Relaxed structures: Fe3Co3O8

In Fe3Co3O8, one Fe atom in 6 (6-fold site) was replaced by V or Ni. All runs used one cell of 28 atoms, in which the atoms and the lattice relaxed.

Fe3Co3O8 (R-3m), spin-polarized, relaxed in PBEsol (VASP):
{"group": "R-3m", "cell": {"a": 5.679, "c": 13.963}, "sites": [["Co", "9d", 0, 0.5, 0.5], ["Fe", "3a", 0, 0, 0], ["Fe", "6c", 0, 0, 0.3731], ["O", "6c", 0, 0, 0.2367], ["O", "18h", 0.0323, 0.5161, 0.7539]]}

V substituting for Fe (6-fold site) in Fe3Co3O8 (R-3m), 1 in 6, spin-polarized, relaxed in PBEsol (VASP) (doubtful):
{"group": "R-3m", "cell": {"a": 5.726, "c": 27.78}, "sites": [["Co", "18h", 0.0007, 0.5003, 0.2499], ["Fe", "3b", 0, 0, 0.5], ["Fe", "6c", 0, 0, 0.1867], ["Fe", "6c", 0, 0, 0.3138], ["O", "6c", 0, 0, 0.118], ["O", "6c", 0, 0, 0.3819], ["O", "18h", 0.0244, 0.5122, 0.623], ["O", "18h", 0.0327, 0.5163, 0.1233], ["V", "3a", 0, 0, 0]]}

Ni substituting for Fe (6-fold site) in Fe3Co3O8 (R-3m), 1 in 6, spin-polarized, relaxed in PBEsol (VASP) (doubtful):
{"group": "R-3m", "cell": {"a": 5.689, "c": 27.902}, "sites": [["Co", "18h", 0.0011, 0.5006, 0.2498], ["Fe", "3b", 0, 0, 0.5], ["Fe", "6c", 0, 0, 0.1874], ["Fe", "6c", 0, 0, 0.3115], ["Ni", "3a", 0, 0, 0], ["O", "6c", 0, 0, 0.1188], ["O", "6c", 0, 0, 0.3814], ["O", "18h", 0.0255, 0.5127, 0.6213], ["O", "18h", 0.0332, 0.5166, 0.1231]]}
